Relaxed structures: ZnTe

In ZnTe, one Zn atom in 18 was replaced by Mg or Sn. All runs used one cell of 36 atoms, in which the atoms and the lattice relaxed.

Mg substituting for Zn in ZnTe (P63mc), 1 in 18, relaxed in HSE06 (our DFT code):
{"group": "R3m", "cell": {"a": 13.052, "c": 21.447}, "sites": [["Mg", "3a", 0, 0, 0.4459], ["Te", "3a", 0, 0, 0.2378], ["Te", "3a", 0, 0, 0.5751], ["Te", "3a", 0, 0, 0.9045], ["Te", "9b", 0.1033, 0.5517, 0.0691], ["Te", "9b", 0.1109, 0.5555, 0.4049], ["Te", "9b", 0.1111, 0.5555, 0.7377], ["Te", "18c", 0.0007, 0.3336, 0.5707], ["Zn", "3a", 0, 0, 0.113], ["Zn", "3a", 0, 0, 0.7799], ["Zn", "9b", 0.1097, 0.5549, 0.945], ["Zn", "9b", 0.11, 0.555, 0.2807], ["Zn", "9b", 0.1111, 0.5555, 0.6131], ["Zn", "18c", 0.0012, 0.3333, 0.7797]]}

Mg substituting for Zn in ZnTe (P63mc), 1 in 18, relaxed in PBEsol (our DFT code):
{"group": "R3m", "cell": {"a": 12.886, "c": 21.189}, "sites": [["Mg", "3a", 0, 0, 0.7793], ["Te", "3a", 0, 0, 0.2379], ["Te", "3a", 0, 0, 0.571], ["Te", "3a", 0, 0, 0.9094], ["Te", "9b", 0.1017, 0.5509, 0.402], ["Te", "9b", 0.1108, 0.5554, 0.7384], ["Te", "9b", 0.1111, 0.5555, 0.071], ["Te", "18c", 0.0009, 0.3337, 0.904], ["Zn", "3a", 0, 0, 0.1133], ["Zn", "3a", 0, 0, 0.4464], ["Zn", "9b", 0.1096, 0.5548, 0.2781], ["Zn", "9b", 0.1097, 0.5548, 0.6143], ["Zn", "9b", 0.111, 0.5555, 0.9464], ["Zn", "18c", 0.0014, 0.3335, 0.1131]]}

Mg substituting for Zn in ZnTe (P63mc), 1 in 18, relaxed in r2SCAN (our DFT code):
{"group": "R3m", "cell": {"a": 12.984, "c": 21.362}, "sites": [["Mg", "3a", 0, 0, 0.7793], ["Te", "3a", 0, 0, 0.2378], ["Te", "3a", 0, 0, 0.571], ["Te", "3a", 0, 0, 0.9089], ["Te", "9b", 0.1026, 0.5513, 0.4022], ["Te", "9b", 0.1109, 0.5554, 0.7383], ["Te", "9b", 0.1111, 0.5555, 0.071], ["Te", "18c", 0.0008, 0.3336, 0.9039], ["Zn", "3a", 0, 0, 0.1133], ["Zn", "3a", 0, 0, 0.4464], ["Zn", "9b", 0.1096, 0.5548, 0.2783], ["Zn", "9b", 0.1098, 0.5549, 0.6143], ["Zn", "9b", 0.111, 0.5555, 0.9465], ["Zn", "18c", 0.0013, 0.3333, 0.113]]}

Mg substituting for Zn in ZnTe (P63mc), 1 in 18, relaxed in LDA (CP2K):
{"group": "R3m", "cell": {"a": 12.796, "c": 21.056}, "sites": [["Mg", "3a", 0, 0, 0.4456], ["Te", "3a", 0, 0, 0.2376], ["Te", "3a", 0, 0, 0.5762], ["Te", "3a", 0, 0, 0.9046], ["Te", "9b", 0.1011, 0.5505, 0.0685], ["Te", "9b", 0.1108, 0.5554, 0.405], ["Te", "9b", 0.1111, 0.2222, 0.071], ["Te", "18c", 0.0009, 0.3337, 0.5706], ["Zn", "3a", 0, 0, 0.1131], ["Zn", "3a", 0, 0, 0.78], ["Zn", "9b", 0.1096, 0.5548, 0.281], ["Zn", "9b", 0.1096, 0.5548, 0.9446], ["Zn", "9b", 0.111, 0.5555, 0.6131], ["Zn", "18c", 0.0016, 0.3336, 0.7798]]}

Sn substituting for Zn in ZnTe (P63mc), 1 in 18, relaxed in HSE06 (our DFT code):
{"group": "R3m", "cell": {"a": 13.117, "c": 21.63}, "sites": [["Sn", "3a", 0, 0, 0.7804], ["Te", "3a", 0, 0, 0.2381], ["Te", "3a", 0, 0, 0.5706], ["Te", "3a", 0, 0, 0.9219], ["Te", "9b", 0.0862, 0.5431, 0.3971], ["Te", "9b", 0.1094, 0.5547, 0.7403], ["Te", "9b", 0.1109, 0.5554, 0.0707], ["Te", "18c", 0.0023, 0.3338, 0.9035], ["Zn", "3a", 0, 0, 0.1133], ["Zn", "3a", 0, 0, 0.446], ["Zn", "9b", 0.1071, 0.5536, 0.6172], ["Zn", "9b", 0.1074, 0.5537, 0.2749], ["Zn", "9b", 0.1108, 0.5554, 0.9461], ["Zn", "18c", 0.0028, 0.3342, 0.1133]]}

Sn substituting for Zn in ZnTe (P63mc), 1 in 18, relaxed in PBEsol (our DFT code):
{"group": "R3m", "cell": {"a": 12.944, "c": 21.342}, "sites": [["Sn", "3a", 0, 0, 0.78], ["Te", "3a", 0, 0, 0.238], ["Te", "3a", 0, 0, 0.5707], ["Te", "3a", 0, 0, 0.9218], ["Te", "9b", 0.0846, 0.5423, 0.3969], ["Te", "9b", 0.1094, 0.5547, 0.7403], ["Te", "9b", 0.111, 0.5555, 0.0707], ["Te", "18c", 0.0024, 0.3339, 0.9035], ["Zn", "3a", 0, 0, 0.1132], ["Zn", "3a", 0, 0, 0.4462], ["Zn", "9b", 0.1068, 0.5534, 0.6172], ["Zn", "9b", 0.1075, 0.5538, 0.2748], ["Zn", "9b", 0.1109, 0.5555, 0.9461], ["Zn", "18c", 0.0031, 0.3346, 0.1135]]}

Sn substituting for Zn in ZnTe (P63mc), 1 in 18, relaxed in r2SCAN (our DFT code):
{"group": "R3m", "cell": {"a": 13.043, "c": 21.549}, "sites": [["Sn", "3a", 0, 0, 0.781], ["Te", "3a", 0, 0, 0.2381], ["Te", "3a", 0, 0, 0.5704], ["Te", "3a", 0, 0, 0.9228], ["Te", "9b", 0.0858, 0.5429, 0.3967], ["Te", "9b", 0.1091, 0.5545, 0.7405], ["Te", "9b", 0.1108, 0.5554, 0.0706], ["Te", "18c", 0.0024, 0.3336, 0.9033], ["Zn", "3a", 0, 0, 0.1135], ["Zn", "3a", 0, 0, 0.446], ["Zn", "9b", 0.1069, 0.5534, 0.6176], ["Zn", "9b", 0.1074, 0.5537, 0.2748], ["Zn", "9b", 0.1107, 0.5553, 0.946], ["Zn", "18c", 0.0026, 0.3343, 0.1133]]}

Sn substituting for Zn in ZnTe (P63mc), 1 in 18, relaxed in LDA (CP2K):
{"group": "R3m", "cell": {"a": 12.849, "c": 21.211}, "sites": [["Sn", "3a", 0, 0, 0.7803], ["Te", "3a", 0, 0, 0.238], ["Te", "3a", 0, 0, 0.5704], ["Te", "3a", 0, 0, 0.9219], ["Te", "9b", 0.0853, 0.5427, 0.3969], ["Te", "9b", 0.1093, 0.5546, 0.7403], ["Te", "9b", 0.1111, 0.5555, 0.0706], ["Te", "18c", 0.0023, 0.3338, 0.9035], ["Zn", "3a", 0, 0, 0.1133], ["Zn", "3a", 0, 0, 0.446], ["Zn", "9b", 0.1067, 0.5533, 0.6173], ["Zn", "9b", 0.1077, 0.5539, 0.2748], ["Zn", "9b", 0.1108, 0.5554, 0.9461], ["Zn", "18c", 0.003, 0.3347, 0.1135]]}
